Relaxed structures: Ti3Mo2Si3C8

In Ti3Mo2Si3C8, every Si atom was replaced by Ge or Zr. Each began in the structure of Ti3Mo2Si3C8, and the atoms and the lattice relaxed within its symmetry.

Ti3Mo2Si3C8 (P3m1), relaxed in BEEF-vdW (VASP):
{"group": "P3m1", "cell": {"a": 3.186, "c": 22.1}, "sites": [["C", "1a", 0, 0, 0.2202], ["C", "1a", 0, 0, 0.4668], ["C", "1a", 0, 0, 0.8456], ["C", "1b", "1/3", "2/3", 0.089], ["C", "1b", "1/3", "2/3", 0.5984], ["C", "1c", "2/3", "1/3", 0.3537], ["C", "1c", "2/3", "1/3", 0.7112], ["C", "1c", "2/3", "1/3", 0.9589], ["Mo", "1a", 0, 0, 0.7509], ["Mo", "1c", "2/3", "1/3", 0.2576], ["Si", "1a", 0, 0, 0.3807], ["Si", "1c", "2/3", "1/3", 0.6227], ["Si", "1c", "2/3", "1/3", 0.874], ["Ti", "1a", 0, 0, 0.1237], ["Ti", "1b", "1/3", "2/3", 0.5023], ["Ti", "1b", "1/3", "2/3", 0.9962]]}

Ti3Mo2Ge3C8 (P3m1), relaxed in PBEsol (our DFT code):
{"group": "P3m1", "cell": {"a": 3.227, "c": 22.161}, "sites": [["C", "1a", 0, 0, 0.2186], ["C", "1a", 0, 0, 0.4679], ["C", "1a", 0, 0, 0.8436], ["C", "1b", "1/3", "2/3", 0.0916], ["C", "1b", "1/3", "2/3", 0.5948], ["C", "1c", "2/3", "1/3", 0.3464], ["C", "1c", "2/3", "1/3", 0.7155], ["C", "1c", "2/3", "1/3", 0.9656], ["Ge", "1a", 0, 0, 0.3784], ["Ge", "1c", "2/3", "1/3", 0.6223], ["Ge", "1c", "2/3", "1/3", 0.8771], ["Mo", "1a", 0, 0, 0.7519], ["Mo", "1c", "2/3", "1/3", 0.2533], ["Ti", "1a", 0, 0, 0.1237], ["Ti", "1b", "1/3", "2/3", 0.0004], ["Ti", "1b", "1/3", "2/3", 0.5008]]}

Ti3Mo2Ge3C8 (P3m1), relaxed in BEEF-vdW (VASP):
{"group": "P3m1", "cell": {"a": 3.266, "c": 22.391}, "sites": [["C", "1a", 0, 0, 0.2186], ["C", "1a", 0, 0, 0.4681], ["C", "1a", 0, 0, 0.8437], ["C", "1b", "1/3", "2/3", 0.0916], ["C", "1b", "1/3", "2/3", 0.5946], ["C", "1c", "2/3", "1/3", 0.3463], ["C", "1c", "2/3", "1/3", 0.7158], ["C", "1c", "2/3", "1/3", 0.9659], ["Ge", "1a", 0, 0, 0.3781], ["Ge", "1c", "2/3", "1/3", 0.6224], ["Ge", "1c", "2/3", "1/3", 0.8771], ["Mo", "1a", 0, 0, 0.752], ["Mo", "1c", "2/3", "1/3", 0.2532], ["Ti", "1a", 0, 0, 0.1236], ["Ti", "1b", "1/3", "2/3", 0.0003], ["Ti", "1b", "1/3", "2/3", 0.5006]]}

Ti3Mo2Ge3C8 (P3m1), relaxed in HSE06 (our DFT code):
{"group": "P3m1", "cell": {"a": 3.23, "c": 22.149}, "sites": [["C", "1a", 0, 0, 0.2194], ["C", "1a", 0, 0, 0.468], ["C", "1a", 0, 0, 0.8436], ["C", "1b", "1/3", "2/3", 0.0916], ["C", "1b", "1/3", "2/3", 0.5947], ["C", "1c", "2/3", "1/3", 0.347], ["C", "1c", "2/3", "1/3", 0.7156], ["C", "1c", "2/3", "1/3", 0.9655], ["Ge", "1a", 0, 0, 0.3783], ["Ge", "1c", "2/3", "1/3", 0.6223], ["Ge", "1c", "2/3", "1/3", 0.8765], ["Mo", "1a", 0, 0, 0.7516], ["Mo", "1c", "2/3", "1/3", 0.2536], ["Ti", "1a", 0, 0, 0.1239], ["Ti", "1b", "1/3", "2/3", 0.5007], ["Ti", "1b", "1/3", "2/3", 0.9997]]}

Ti3Mo2Zr3C8 (P3m1), relaxed in PBEsol (our DFT code):
{"group": "P3m1", "cell": {"a": 3.468, "c": 21.332}, "sites": [["C", "1a", 0, 0, 0.2208], ["C", "1a", 0, 0, 0.4674], ["C", "1a", 0, 0, 0.8438], ["C", "1b", "1/3", "2/3", 0.0996], ["C", "1b", "1/3", "2/3", 0.5897], ["C", "1c", "2/3", "1/3", 0.3312], ["C", "1c", "2/3", "1/3", 0.7345], ["C", "1c", "2/3", "1/3", 0.9785], ["Mo", "1a", 0, 0, 0.7547], ["Mo", "1c", "2/3", "1/3", 0.2431], ["Ti", "1a", 0, 0, 0.1214], ["Ti", "1b", "1/3", "2/3", 0.004], ["Ti", "1b", "1/3", "2/3", 0.4953], ["Zr", "1a", 0, 0, 0.3661], ["Zr", "1c", "2/3", "1/3", 0.6261], ["Zr", "1c", "2/3", "1/3", 0.8758]]}

Ti3Mo2Zr3C8 (P3m1), relaxed in BEEF-vdW (VASP):
{"group": "P3m1", "cell": {"a": 3.485, "c": 21.86}, "sites": [["C", "1a", 0, 0, 0.2199], ["C", "1a", 0, 0, 0.4677], ["C", "1a", 0, 0, 0.8429], ["C", "1b", "1/3", "2/3", 0.0985], ["C", "1b", "1/3", "2/3", 0.5893], ["C", "1c", "2/3", "1/3", 0.3321], ["C", "1c", "2/3", "1/3", 0.7317], ["C", "1c", "2/3", "1/3", 0.9773], ["Mo", "1a", 0, 0, 0.7553], ["Mo", "1c", "2/3", "1/3", 0.2453], ["Ti", "1a", 0, 0, 0.1219], ["Ti", "1b", "1/3", "2/3", 0.0041], ["Ti", "1b", "1/3", "2/3", 0.4958], ["Zr", "1a", 0, 0, 0.3681], ["Zr", "1c", "2/3", "1/3", 0.6253], ["Zr", "1c", "2/3", "1/3", 0.8767]]}

Ti3Mo2Zr3C8 (P3m1), relaxed in HSE06 (our DFT code):
{"group": "P3m1", "cell": {"a": 3.466, "c": 21.562}, "sites": [["C", "1a", 0, 0, 0.221], ["C", "1a", 0, 0, 0.467], ["C", "1a", 0, 0, 0.8431], ["C", "1b", "1/3", "2/3", 0.0987], ["C", "1b", "1/3", "2/3", 0.589], ["C", "1c", "2/3", "1/3", 0.3317], ["C", "1c", "2/3", "1/3", 0.7335], ["C", "1c", "2/3", "1/3", 0.9774], ["Mo", "1a", 0, 0, 0.7557], ["Mo", "1c", "2/3", "1/3", 0.2452], ["Ti", "1a", 0, 0, 0.1226], ["Ti", "1b", "1/3", "2/3", 0.004], ["Ti", "1b", "1/3", "2/3", 0.4956], ["Zr", "1a", 0, 0, 0.3666], ["Zr", "1c", "2/3", "1/3", 0.6254], ["Zr", "1c", "2/3", "1/3", 0.8755]]}

Ti3Mo2Ge3C8 (P3m1), held on the lattice of Ti3Mo2Si3C8, relaxed in r2SCAN (our DFT code):
{"group": "P3m1", "cell": {"a": 3.177, "c": 21.958}, "sites": [["C", "1a", 0, 0, 0.2183], ["C", "1a", 0, 0, 0.468], ["C", "1a", 0, 0, 0.844], ["C", "1b", "1/3", "2/3", 0.091], ["C", "1b", "1/3", "2/3", 0.5952], ["C", "1c", "2/3", "1/3", 0.3479], ["C", "1c", "2/3", "1/3", 0.7142], ["C", "1c", "2/3", "1/3", 0.9646], ["Ge", "1a", 0, 0, 0.3791], ["Ge", "1c", "2/3", "1/3", 0.6225], ["Ge", "1c", "2/3", "1/3", 0.8766], ["Mo", "1a", 0, 0, 0.7515], ["Mo", "1c", "2/3", "1/3", 0.2541], ["Ti", "1a", 0, 0, 0.1238], ["Ti", "1b", "1/3", "2/3", 0.5014], ["Ti", "1b", "1/3", "2/3", 0.9997]]}

Ti3Mo2Ge3C8 (P3m1), held on the lattice of Ti3Mo2Si3C8, relaxed in PBEsol (our DFT code):
{"group": "P3m1", "cell": {"a": 3.16, "c": 21.895}, "sites": [["C", "1a", 0, 0, 0.218], ["C", "1a", 0, 0, 0.4679], ["C", "1a", 0, 0, 0.8438], ["C", "1b", "1/3", "2/3", 0.0913], ["C", "1b", "1/3", "2/3", 0.5949], ["C", "1c", "2/3", "1/3", 0.3471], ["C", "1c", "2/3", "1/3", 0.7142], ["C", "1c", "2/3", "1/3", 0.965], ["Ge", "1a", 0, 0, 0.3789], ["Ge", "1c", "2/3", "1/3", 0.6223], ["Ge", "1c", "2/3", "1/3", 0.877], ["Mo", "1a", 0, 0, 0.7518], ["Mo", "1c", "2/3", "1/3", 0.2539], ["Ti", "1a", 0, 0, 0.124], ["Ti", "1b", "1/3", "2/3", 0.0005], ["Ti", "1b", "1/3", "2/3", 0.5015]]}

Ti3Mo2Ge3C8 (P3m1), held on the lattice of Ti3Mo2Si3C8, relaxed in BEEF-vdW (VASP):
{"group": "P3m1", "cell": {"a": 3.186, "c": 22.101}, "sites": [["C", "1a", 0, 0, 0.2179], ["C", "1a", 0, 0, 0.468], ["C", "1a", 0, 0, 0.844], ["C", "1b", "1/3", "2/3", 0.0911], ["C", "1b", "1/3", "2/3", 0.5948], ["C", "1c", "2/3", "1/3", 0.3473], ["C", "1c", "2/3", "1/3", 0.7143], ["C", "1c", "2/3", "1/3", 0.965], ["Ge", "1a", 0, 0, 0.3788], ["Ge", "1c", "2/3", "1/3", 0.6224], ["Ge", "1c", "2/3", "1/3", 0.8769], ["Mo", "1a", 0, 0, 0.7519], ["Mo", "1c", "2/3", "1/3", 0.254], ["Ti", "1a", 0, 0, 0.1239], ["Ti", "1b", "1/3", "2/3", 0.0003], ["Ti", "1b", "1/3", "2/3", 0.5014]]}

Ti3Mo2Ge3C8 (P3m1), held on the lattice of Ti3Mo2Si3C8, relaxed in HSE06 (our DFT code):
{"group": "P3m1", "cell": {"a": 3.164, "c": 21.882}, "sites": [["C", "1a", 0, 0, 0.2187], ["C", "1a", 0, 0, 0.468], ["C", "1a", 0, 0, 0.8438], ["C", "1b", "1/3", "2/3", 0.0912], ["C", "1b", "1/3", "2/3", 0.5948], ["C", "1c", "2/3", "1/3", 0.3476], ["C", "1c", "2/3", "1/3", 0.7145], ["C", "1c", "2/3", "1/3", 0.9649], ["Ge", "1a", 0, 0, 0.3788], ["Ge", "1c", "2/3", "1/3", 0.6223], ["Ge", "1c", "2/3", "1/3", 0.8765], ["Mo", "1a", 0, 0, 0.7516], ["Mo", "1c", "2/3", "1/3", 0.2541], ["Ti", "1a", 0, 0, 0.1241], ["Ti", "1b", "1/3", "2/3", 0.5013], ["Ti", "1b", "1/3", "2/3", 0.9998]]}
